Relaxed structures: InPS2Se2

In InPS2Se2, every In atom was replaced by Al, Sc or Tl. Each began in the structure of InPS2Se2, and the atoms and the lattice relaxed within its symmetry.

InPS2Se2 (P1), relaxed in LDA (VASP):
6
Lattice="5.6559 -0.0067 -0.021 -0.0116 5.6353 -0.0361 -2.7447 -2.7131 4.615" pbc="T T T"
In 5.643 -0.001 -0.019
Se 1.807 4.173 1.059
S 3.995 1.414 1.194
P 2.946 0.039 2.282
S -1.364 -1.031 3.413
Se 1.399 1.118 3.45

InPS2Se2 (P1), relaxed in r2SCAN+SOC (our DFT code):
6
Lattice="5.9013 -0.0099 -0.0117 -0.0149 5.9016 -0.0181 -2.8546 -2.8249 4.6618" pbc="T T T"
In 5.879 5.887 -0.03
Se 1.844 4.488 1.144
S 4.192 1.361 1.23
P 3.073 0.039 2.318
S -1.525 -1.086 3.435
Se 1.59 1.224 3.456

InPS2Se2 (P1), relaxed in B1WC (VASP):
6
Lattice="5.7779 -0.0104 -0.0149 -0.0154 5.7708 -0.0255 -2.7972 -2.7679 4.6142" pbc="T T T"
In 5.767 -0.01 -0.014
Se 1.822 4.343 1.101
S 4.097 1.375 1.212
P 3.009 0.037 2.289
S -1.456 -1.058 3.405
Se 1.506 1.175 3.429

AlPS2Se2 (P1), relaxed in LDA (VASP):
6
Lattice="5.5275 -0.014 -0.0108 -0.0187 5.5333 -0.0229 -2.671 -2.6511 4.4684" pbc="T T T"
Se 1.598 4.163 1.034
S 4.043 1.319 1.121
P 2.888 0.029 2.221
S -1.377 -1.154 3.332
Se 1.442 1.24 3.386
Al 2.845 -2.635 4.455

AlPS2Se2 (P1), relaxed in r2SCAN+SOC (our DFT code):
6
Lattice="5.769 -0.0161 -0.0051 -0.0211 5.7795 -0.0117 -2.7824 -2.7594 4.4818" pbc="T T T"
S 4.234 1.254 1.136
Se 1.639 4.458 1.082
P 3.006 0.024 2.235
S -1.543 -1.203 3.341
Se 1.634 1.341 3.372
Al 2.984 -2.753 4.475

AlPS2Se2 (P1), relaxed in B1WC (VASP):
6
Lattice="5.6643 -0.0173 -0.0093 -0.0222 5.6755 -0.0147 -2.7346 -2.7115 4.4256" pbc="T T T"
S 4.145 1.275 1.114
Se 1.622 4.333 1.054
P 2.953 0.024 2.203
S -1.475 -1.172 3.303
Se 1.554 1.296 3.334
Al 2.925 -2.704 4.414

TlPS2Se2 (P1), relaxed in PBEsol (our DFT code):
6
Lattice="5.8178 -0.008 -0.0025 -0.0131 5.79 -0.0457 -2.8081 -2.7938 4.6928" pbc="T T T"
Tl 5.794 5.761 -0.044
Se 1.924 4.309 1.091
S 4.069 1.437 1.259
P 3.034 0.038 2.333
S -1.422 -1.005 3.451
Se 1.461 1.099 3.485

TlPS2Se2 (P1), relaxed in LDA (VASP):
6
Lattice="5.6917 -0.0043 -0.0238 -0.0092 5.6523 -0.0427 -2.766 -2.7275 4.673" pbc="T T T"
Tl 5.67 5.635 -0.059
Se 1.892 4.152 1.067
S 3.958 1.45 1.217
P 2.964 0.042 2.306
S -1.353 -0.968 3.456
Se 1.372 1.062 3.468

TlPS2Se2 (P1), relaxed in r2SCAN+SOC (our DFT code):
6
Lattice="5.9273 -0.0072 -0.0046 -0.0123 5.918 -0.0192 -2.863 -2.8344 4.738" pbc="T T T"
Tl 5.907 5.878 -0.021
Se 1.911 4.478 1.186
S 4.168 1.399 1.275
P 3.094 0.047 2.361
S -1.51 -1.036 3.478
Se 1.567 1.187 3.488

TlPS2Se2 (P1), relaxed in B1WC (VASP):
6
Lattice="5.7987 -0.0095 -0.0091 -0.0145 5.7829 -0.029 -2.8034 -2.7764 4.6894" pbc="T T T"
Tl 5.771 5.749 -0.036
Se 1.888 4.33 1.13
S 4.073 1.407 1.256
P 3.025 0.042 2.33
S -1.443 -1.008 3.452
Se 1.482 1.133 3.463

TlPS2Se2 (P1), relaxed in HSE06 (VASP):
6
Lattice="5.9639 -0.0074 0.0061 -0.0125 5.9602 -0.0165 -2.8722 -2.8523 4.7456" pbc="T T T"
Tl 5.944 5.918 -0.009
Se 1.918 4.55 1.198
S 4.213 1.371 1.297
P 3.116 0.048 2.374
S -1.554 -1.053 3.476
Se 1.617 1.21 3.498

TlPS2Se2 (P1), held on the lattice of InPS2Se2, relaxed in r2SCAN (our DFT code):
6
Lattice="5.9018 -0.0097 -0.0126 -0.0148 5.9025 -0.0182 -2.8557 -2.8255 4.6608" pbc="T T T"
Tl 5.878 5.863 -0.031
S 4.128 1.415 1.233
Se 1.914 4.441 1.155
P 3.079 0.046 2.317
S -1.481 -1.013 3.436
Se 1.534 1.163 3.435

TlPS2Se2 (P1), held on the lattice of InPS2Se2, relaxed in PBEsol (our DFT code):
6
Lattice="5.7849 -0.0098 -0.0072 -0.0148 5.7727 -0.0356 -2.7948 -2.7771 4.6219" pbc="T T T"
Tl 5.761 5.743 -0.041
Se 1.912 4.277 1.085
S 4.03 1.448 1.216
P 3.017 0.041 2.297
S -1.391 -0.984 3.414
Se 1.435 1.093 3.443

TlPS2Se2 (P1), held on the lattice of InPS2Se2, relaxed in LDA (VASP):
6
Lattice="5.6561 -0.0062 -0.0212 -0.0111 5.6347 -0.0358 -2.7451 -2.7128 4.6153" pbc="T T T"
Tl 5.636 5.617 -0.054
Se 1.875 4.124 1.069
S 3.924 1.459 1.189
P 2.948 0.044 2.282
S -1.32 -0.954 3.419
Se 1.352 1.058 3.439

TlPS2Se2 (P1), held on the lattice of InPS2Se2, relaxed in r2SCAN+SOC (our DFT code):
6
Lattice="5.9015 -0.0097 -0.0111 -0.0148 5.9024 -0.0178 -2.8543 -2.8251 4.661" pbc="T T T"
Tl 5.879 5.862 -0.029
S 4.139 1.408 1.236
Se 1.904 4.447 1.157
P 3.079 0.046 2.318
S -1.486 -1.022 3.435
Se 1.54 1.174 3.436

TlPS2Se2 (P1), held on the lattice of InPS2Se2, relaxed in B1WC (VASP):
6
Lattice="5.7775 -0.0104 -0.0146 -0.0154 5.7711 -0.0257 -2.7968 -2.7682 4.6142" pbc="T T T"
Tl 5.75 5.739 -0.04
Se 1.882 4.304 1.108
S 4.044 1.418 1.215
P 3.013 0.043 2.29
S -1.42 -0.995 3.41
Se 1.459 1.124 3.414

TlPS2Se2 (P1), held on the lattice of InPS2Se2, relaxed in HSE06 (VASP):
6
Lattice="5.932 -0.01 -0.0028 -0.0151 5.9359 -0.0159 -2.8624 -2.8395 4.6668" pbc="T T T"
Se 1.911 4.508 1.164
S 4.178 1.383 1.254
P 3.097 0.047 2.328
S -1.527 -1.037 3.435
Se 1.582 1.192 3.443
Tl 3.045 3.054 4.648
